Relaxed structures: Mg2CdZnO4

One point defect at a time was put into Mg2CdZnO4: O vacancy (site 6 of 8); O vacancy (site 8 of 8); Zn vacancy (site 1 of 2). The perfect cell has 32 atoms. Its lattice was held, and the atoms relaxed.

Mg2CdZnO4 (P1), relaxed in PBE (VASP):
32
Lattice="-6.0666 1.6853 0.0369 0 6.7413 0 -0.5757 -1.6853 -10.4131" pbc="T T T"
O -2.8 0 -10.305
O -2.8 3.371 -10.305
Mg -3.775 1.685 -9.795
Mg -3.775 5.056 -9.795
Mg -0.989 0 -9.402
Mg -0.989 3.371 -9.402
O -0.97 1.685 -8.324
O -0.97 5.056 -8.324
O -4.179 1.686 -7.847
O -4.179 5.056 -7.847
Zn -5.213 3.371 -7.363
Zn -5.213 6.742 -7.363
Mg -2.384 1.685 -6.896
Mg -2.384 5.056 -6.896
O -2.342 0 -5.833
O -2.342 3.37 -5.833
O -5.602 3.37 -5.397
O -5.602 6.741 -5.397
Zn -0.533 0 -4.912
Zn -0.533 3.37 -4.912
Mg -3.812 3.37 -4.469
Mg -3.812 6.741 -4.469
O -3.74 1.685 -3.428
O -3.74 5.056 -3.428
O -0.846 -0.001 -2.949
O -0.846 3.37 -2.949
Cd -1.954 1.685 -2.103
Cd -1.954 5.055 -2.103
Cd -5.094 1.686 -1.681
Cd -5.094 5.057 -1.681
O -4.985 3.371 -0.253
O -4.985 6.742 -0.253

A neutral O vacancy (site 6 of 8) in Mg2CdZnO4 (P1), 32-atom cell, relaxed in PBE (VASP):
31
Lattice="-6.0666 1.6853 0.0369 0 6.7413 0 -0.5757 -1.6853 -10.4131" pbc="T T T"
O -2.823 0.007 -10.306
O -2.822 3.367 -10.291
Mg -3.782 1.685 -9.782
Mg -3.799 5.06 -9.775
Mg -1.005 -0.007 -9.407
Mg -0.992 3.374 -9.397
O -0.958 1.682 -8.365
O -1.003 5.056 -8.329
O -4.226 5.059 -7.831
Zn -5.078 3.16 -7.488
Zn -5.192 0.143 -7.422
Mg -2.422 5.062 -6.917
Mg -1.814 1.692 -6.616
O -2.302 -0.025 -5.808
O -2.346 3.4 -5.806
O -5.777 3.368 -5.51
O -5.561 6.749 -5.426
Zn -0.516 3.466 -4.86
Zn -0.503 -0.084 -4.836
Mg -3.915 3.374 -4.55
Mg -3.79 6.745 -4.489
O -3.804 1.707 -3.471
O -3.8 5.041 -3.468
O -0.904 -0.004 -2.913
O -0.863 3.382 -2.927
Cd -2.021 1.708 -2.119
Cd -2.03 5.04 -2.095
Cd -5.124 1.689 -1.68
Cd -5.108 5.054 -1.669
O -4.996 6.748 -0.263
O -4.984 3.365 -0.249

A neutral O vacancy (site 8 of 8) in Mg2CdZnO4 (P1), 32-atom cell, relaxed in PBE (VASP):
31
Lattice="-6.0666 1.6853 0.0369 0 6.7413 0 -0.5757 -1.6853 -10.4131" pbc="T T T"
O -2.78 0.016 -10.313
Mg -3.844 1.601 -9.848
Mg -3.758 5.122 -9.85
Mg -0.994 0.008 -9.42
Mg -0.791 3.368 -9.349
O -0.964 1.694 -8.338
O -0.974 5.05 -8.344
O -4.167 1.7 -7.897
O -4.186 5.043 -7.911
Zn -5.203 3.359 -7.328
Zn -5.192 6.755 -7.343
Mg -2.378 1.691 -6.904
Mg -2.392 5.051 -6.911
O -2.343 -0.002 -5.869
O -2.347 3.373 -5.85
O -5.614 3.375 -5.385
O -5.577 6.739 -5.407
Zn -0.545 -0.021 -4.886
Zn -0.55 3.395 -4.868
Mg -3.799 3.387 -4.453
Mg -3.771 6.722 -4.447
O -3.763 1.687 -3.442
O -3.685 5.05 -3.414
O -0.952 -0.067 -2.951
O -0.886 3.45 -2.919
Cd -1.954 1.706 -2.148
Cd -2.011 5.048 -1.767
Cd -5.175 1.669 -1.747
Cd -5.085 5.053 -1.73
O -5.023 3.348 -0.284
O -4.933 6.751 -0.285

A neutral Zn vacancy (site 1 of 2) in Mg2CdZnO4 (P1), 32-atom cell, spin-polarized, relaxed in PBE (VASP):
31
Lattice="-6.0666 1.6853 0.0369 0 6.7413 0 -0.5757 -1.6853 -10.4131" pbc="T T T"
O -2.779 0.009 -10.288
O -2.779 3.365 -10.291
Mg -3.759 1.688 -9.795
Mg -3.759 5.057 -9.84
Mg -0.97 -0.009 -9.375
Mg -0.964 3.379 -9.395
O -0.968 1.691 -8.322
O -0.926 5.049 -8.301
O -4.195 1.712 -7.858
O -4.162 5.034 -7.918
Zn -5.207 3.389 -7.383
Zn -5.137 6.73 -7.347
Mg -2.386 1.697 -6.9
Mg -2.378 5.032 -6.915
O -2.64 -0.01 -5.978
O -2.353 3.366 -5.82
O -5.501 3.612 -5.47
O -5.515 6.505 -5.436
Zn -0.592 3.356 -4.885
Mg -3.811 3.383 -4.447
Mg -3.804 6.722 -4.402
O -3.748 1.693 -3.417
O -3.724 5.038 -3.361
O -0.896 0.024 -2.884
O -0.856 3.363 -2.932
Cd -1.98 1.689 -2.085
Cd -1.928 5.069 -2.082
Cd -5.136 1.702 -1.704
Cd -5.101 5.042 -1.653
O -4.979 6.753 -0.275
O -4.973 3.361 -0.24
